W2S3O3 (C2/m)

W2S3O3 was modelled from WO3 (P4/nmm) by replacing 50% of the O by S in an ordered pattern.

How was it computed?
Our DFT code relaxed the cell in r2SCAN, with our DFT code's soft PAW datasets, plane waves to 500 eV, Gaussian smearing of 0.1 eV. A copy was also relaxed with PBEsol (our DFT code) and the machine-learned potential PET-MAD-S 1.6.

Computing times, on virtual CPUs of a shared AMD EPYC server
Method | k-points | One run
r2SCAN (our DFT code) | 7×7×9 | 1.8 min on 1 CPU
r2SCAN (VASP) | 7×7×9 | not given
PBEsol (our DFT code) | 7×7×9 | 70 s on 1 CPU
HLE17 (VASP) | 7×7×9 | not given
r2SCAN+rVV10 (our DFT code) | 7×7×9 | 91 s on 2 CPUs
HSEsol (our DFT code) | 7×7×9 | 65 s on 8 CPUs
HSE06 (our DFT code) | 7×7×9 | 69 s on 8 CPUs
PET-MAD-S 1.6 | n/a | under 1 s on 1 CPU
One run is the wall time to compute the 8-atom cell from scratch, at fixed geometry with those k-points, plus any analysis of its bands, orbitals and charges, which differs between methods.

The cell's proportions changed by 43% as it relaxed. A machine-learned potential finds that this structure, once disturbed, distorts and gains at least 75 meV per atom. The formation energy's elemental references include the S8 molecule. The density of states is a broadened average over interpolated bands, and can be 20% or more from the value at the Fermi level itself.

Where are the atoms?
The crystal is monoclinic (C2/m). Its primitive cell in extended XYZ format, in Å:
8
Lattice="5.4874 -0.3394 0.0386 -0.3394 5.4874 -0.0386 0.0181 -0.0181 5.6385" pbc="T T T"
S 2.529 0.045 2.612
S 0.063 2.511 3.026
S 3.861 3.861 0
O 1.117 4.031 -0.019
O 4.031 1.117 0.019
O 1.287 1.287 0
W 2.596 -0.022 0.497
W -0.004 2.578 5.142

What does the calculation predict?
Method | Formation energy (eV/atom) | Volume per atom (Å³) | Bulk modulus (GPa) | Density of states within 0.4 eV of E_F (states/eV per atom)
r2SCAN | −1.212 | 21.14 | n/a | 0.13
PBEsol | −1.101 | 20.54 | 46 | 0.16
PET-MAD-S 1.6 | n/a | 20.77 | 53 | n/a

It has no band gap in r2SCAN, and the states at the Fermi level are mainly S p and O p. The hybrid HSE06 in our DFT code disagrees on the volume per atom, giving 23.18 Å³.

What is known of its stability?
At 0 K, r2SCAN finds it unstable, with imaginary vibration at the zone centre (down to 288i cm⁻¹).